Relaxed structures: Co4Cu

In Co4Cu, every Cu atom was replaced by Fe, Pd or Ag. Each began in the structure of Co4Cu, and the atoms and the lattice relaxed within its symmetry.

Co4Cu (R-3m), spin-polarized, relaxed in r2SCAN:
{"group": "R-3m", "cell": {"a": 2.48, "c": 30.752}, "sites": [["Co", "6c", 0, 0, 0.0981], ["Co", "6c", 0, 0, 0.3002], ["Cu", "3b", 0, 0, 0.5]]}

Co4Pd (R-3m), spin-polarized, relaxed in PBEsol:
{"group": "R-3m", "cell": {"a": 2.542, "c": 30.63}, "sites": [["Co", "6c", 0, 0, 0.0952], ["Co", "6c", 0, 0, 0.3008], ["Pd", "3b", 0, 0, 0.5]]}

Co4Ag (R-3m), spin-polarized, relaxed in r2SCAN:
{"group": "R-3m", "cell": {"a": 2.579, "c": 31.776}, "sites": [["Ag", "3b", 0, 0, 0.5], ["Co", "6c", 0, 0, 0.0925], ["Co", "6c", 0, 0, 0.3017]]}

Co4Ag (R-3m), held on the lattice of Co4Cu, spin-polarized, relaxed in PBEsol:
{"group": "R-3m", "cell": {"a": 2.458, "c": 30.35}, "sites": [["Ag", "3b", 0, 0, 0.5], ["Co", "6c", 0, 0, 0.0934], ["Co", "6c", 0, 0, 0.3013]]}

Co4Ag (R-3m), held on the lattice of Co4Cu, spin-polarized, relaxed in r2SCAN:
{"group": "R-3m", "cell": {"a": 2.48, "c": 30.75}, "sites": [["Ag", "3b", 0, 0, 0.5], ["Co", "6c", 0, 0, 0.0934], ["Co", "6c", 0, 0, 0.3015]]}
